Relaxed structures: CsGeBiBr6

The amount of Sb in CsGeBiBr6 was varied, by putting it in place of one Bi atom in cells of 54 and 36 atoms. In each cell the atoms and the lattice relaxed.

Sb substituting for Bi in CsGeBiBr6 (P312), 16.7% Sb, relaxed in HSE06:
{"group": "R32", "cell": {"a": 12.744, "c": 49.039}, "sites": [["Bi", "3b", 0, 0, 0.5], ["Bi", "6c", 0, 0, 0.1665], ["Bi", "6c", 0, 0, 0.3331], ["Br", "18f", 0.0801, 0.2101, 0.2992], ["Br", "18f", 0.0837, 0.2108, 0.7996], ["Br", "18f", 0.0839, 0.2112, 0.1327], ["Br", "18f", 0.0842, 0.2071, 0.9668], ["Br", "18f", 0.0842, 0.2111, 0.4662], ["Br", "18f", 0.0854, 0.2118, 0.6331], ["Cs", "18f", 0.0002, 0.668, 0.7498], ["Ge", "9d", 0, 0.3303, 0], ["Ge", "9e", 0, 0.3331, 0.5], ["Sb", "3a", 0, 0, 0]]}

Sb substituting for Bi in CsGeBiBr6 (P312), 16.7% Sb, relaxed in PBEsol:
{"group": "R32", "cell": {"a": 12.542, "c": 48.198}, "sites": [["Bi", "3a", 0, 0, 0], ["Bi", "6c", 0, 0, 0.1668], ["Bi", "6c", 0, 0, 0.3335], ["Br", "18f", 0.0813, 0.212, 0.7986], ["Br", "18f", 0.0849, 0.2126, 0.2989], ["Br", "18f", 0.0854, 0.2132, 0.6321], ["Br", "18f", 0.0856, 0.213, 0.9655], ["Br", "18f", 0.0856, 0.209, 0.4661], ["Br", "18f", 0.0864, 0.2135, 0.1324], ["Cs", "18f", 0.0003, 0.6681, 0.2498], ["Ge", "9d", 0, 0.3331, 0], ["Ge", "9e", 0, 0.3305, 0.5], ["Sb", "3b", 0, 0, 0.5]]}

Sb substituting for Bi in CsGeBiBr6 (P312), 16.7% Sb, relaxed in r2SCAN:
{"group": "R32", "cell": {"a": 12.644, "c": 49.181}, "sites": [["Bi", "3b", 0, 0, 0.5], ["Bi", "6c", 0, 0, 0.1664], ["Bi", "6c", 0, 0, 0.3331], ["Br", "18f", 0.083, 0.2122, 0.2992], ["Br", "18f", 0.0869, 0.2128, 0.7997], ["Br", "18f", 0.0871, 0.2135, 0.1327], ["Br", "18f", 0.0872, 0.2093, 0.9668], ["Br", "18f", 0.0877, 0.2133, 0.4662], ["Br", "18f", 0.0889, 0.214, 0.6331], ["Cs", "18f", 0.0005, 0.6684, 0.7498], ["Ge", "9d", 0, 0.3303, 0], ["Ge", "9e", 0, 0.333, 0.5], ["Sb", "3a", 0, 0, 0]]}

Sb substituting for Bi in CsGeBiBr6 (P312), 25% Sb, relaxed in HSE06:
36
Lattice="7.35 0.0004 8.1758 -3.6746 6.3655 8.1758 -7.3523 -12.7345 0.0014" pbc="T T T"
Cs -7.344 -12.721 0.001
Br -2.273 -4.009 2.436
Br -6.004 -10.341 2.459
Ge -3.706 -10.595 4.089
Sb -7.351 -8.491 4.089
Ge 0.002 -4.246 4.088
Bi -3.68 -2.121 4.088
Br -5.075 -8.732 5.719
Br -8.281 -6.384 5.723
Br 2.293 -3.999 5.735
Br -1.341 -2.395 5.741
Br -4.585 0.04 5.745
Br 2.737 0.034 5.738
Br -1.352 2.38 5.709
Br -1.442 -10.353 5.763
Br -0.912 -6.339 5.758
Br -5.077 -3.999 5.756
Cs -3.684 -6.382 8.177
Cs 0.003 0.005 8.185
Br -2.29 -8.738 10.631
Br 0.937 -6.386 10.643
Br -6.459 -6.311 10.591
Br -2.285 -4.03 10.624
Br -6.012 -2.39 10.614
Br 1.346 -2.417 10.608
Br -2.742 0.012 10.618
Br 4.598 0.028 10.596
Br 1.432 2.403 10.583
Br -2.318 3.957 10.594
Ge -0.004 -4.283 12.274
Bi -3.681 -2.135 12.276
Ge 3.706 2.143 12.254
Bi 0.007 4.253 12.253
Br -1.366 -2.443 13.946
Br 2.346 3.992 13.904
Cs -0.004 -0.007 16.344

Sb substituting for Bi in CsGeBiBr6 (P312), 25% Sb, relaxed in PBEsol:
36
Lattice="7.2325 0.0005 8.0356 -3.6158 6.2638 8.0356 -7.2372 -12.5352 0.0035" pbc="T T T"
Br -5.901 -10.205 2.389
Br -2.235 -3.965 2.363
Ge -3.651 -10.428 4.021
Sb -7.239 -8.357 4.021
Ge 0.004 -4.182 4.019
Bi -3.62 -2.09 4.019
Br -1.335 2.323 5.646
Br -1.423 -10.207 5.699
Br -4.969 -8.592 5.652
Br -8.166 -6.274 5.656
Br -0.913 -6.223 5.691
Br -5.004 -3.956 5.69
Br 2.244 -3.955 5.671
Br -1.303 -2.351 5.676
Br -4.525 0.059 5.68
Br 2.681 0.05 5.675
Cs -10.842 -6.257 8.039
Cs -3.627 -6.287 8.038
Cs 0.001 0.006 8.046
Br -2.274 -8.595 10.422
Br 0.934 -6.274 10.428
Br -6.344 -6.204 10.379
Br -2.242 -3.985 10.407
Br -5.938 -2.352 10.399
Br 1.3 -2.379 10.394
Br -2.688 0.029 10.403
Br 4.537 0.042 10.383
Br 1.415 2.34 10.375
Br -2.302 3.897 10.382
Bi 0.007 4.186 12.045
Ge -0.002 -4.212 12.059
Bi -3.625 -2.104 12.065
Ge 3.644 2.103 12.05
Br -1.322 -2.401 13.735
Br 2.327 3.929 13.702
Cs -0.008 -0.009 16.064

Sb substituting for Bi in CsGeBiBr6 (P312), 25% Sb, relaxed in r2SCAN:
36
Lattice="7.2925 0.0002 8.2 -3.6461 6.3156 8.2 -7.2933 -12.6324 0.0005" pbc="T T T"
Br -2.269 -4.012 2.444
Br -5.961 -10.291 2.463
Ge -3.679 -10.509 4.1
Sb -7.293 -8.422 4.1
Ge 0.005 -4.214 4.1
Bi -3.649 -2.104 4.1
Br -5.009 -8.641 5.738
Br -8.247 -6.328 5.741
Br 2.287 -4.002 5.747
Br -1.333 2.326 5.726
Br -1.421 -10.303 5.784
Br -0.937 -6.279 5.778
Br -5.024 -4.001 5.773
Br -1.306 -2.346 5.756
Br 2.675 0.039 5.751
Br -4.585 0.05 5.761
Cs -10.926 -6.301 8.2
Cs -3.654 -6.336 8.201
Cs 0.001 0.008 8.209
Br -6.374 -6.252 10.617
Br 1.31 -2.371 10.64
Br -5.989 -2.337 10.65
Br 4.599 0.035 10.627
Br 1.413 2.354 10.608
Br -2.324 3.95 10.622
Br -2.292 -8.642 10.66
Br 0.965 -6.325 10.675
Br -2.28 -4.033 10.659
Br -2.683 0.019 10.653
Ge -0.002 -4.247 12.31
Bi -3.652 -2.118 12.316
Ge 3.676 2.124 12.29
Bi 0.008 4.222 12.285
Br 2.352 3.991 13.942
Br -1.332 -2.401 13.992
Cs -0.007 -0.005 16.392
